Relaxed structures: Pb2RuSnO6

In Pb2RuSnO6, every Ru atom was replaced by Zr, Nb or Hf. Each began in the structure of Pb2RuSnO6, and the atoms and the lattice relaxed within its symmetry.

Pb2ZrSnO6 (P4/mmm), held on the lattice of Pb2RuSnO6, relaxed in PBEsol (VASP):
{"group": "P4/mmm", "cell": {"a": 3.968, "c": 8.154}, "sites": [["O", "2e", 0, 0.5, 0.5], ["O", "2f", 0, 0.5, 0], ["O", "2h", 0.5, 0.5, 0.2531], ["Pb", "2g", 0, 0, 0.2531], ["Sn", "1d", 0.5, 0.5, 0.5], ["Zr", "1c", 0.5, 0.5, 0]]}
